Relaxed structures: CrMnPAs

In CrMnPAs, every As atom was replaced by Ge, Sb or Bi. Each began in the structure of CrMnPAs, and the atoms and the lattice relaxed within its symmetry.

CrMnPAs (P3m1), spin-polarized, unstable to distortion according to a learned potential, relaxed in PBEsol (VASP):
{"group": "P3m1", "cell": {"a": 3.418, "c": 5.406}, "sites": [["As", "1c", "2/3", "1/3", 0.2452], ["Cr", "1b", "1/3", "2/3", 0.5123], ["Mn", "1b", "1/3", "2/3", 0.9872], ["P", "1a", 0, 0, 0.7554]]}

CrMnPSb (P3m1), held on the lattice of CrMnPAs, spin-polarized, relaxed in PBEsol (VASP):
{"group": "P3m1", "cell": {"a": 3.418, "c": 5.406}, "sites": [["Cr", "1b", "1/3", "2/3", 0.5318], ["Mn", "1b", "1/3", "2/3", 0.9665], ["P", "1a", 0, 0, 0.7579], ["Sb", "1c", "2/3", "1/3", 0.2439]]}
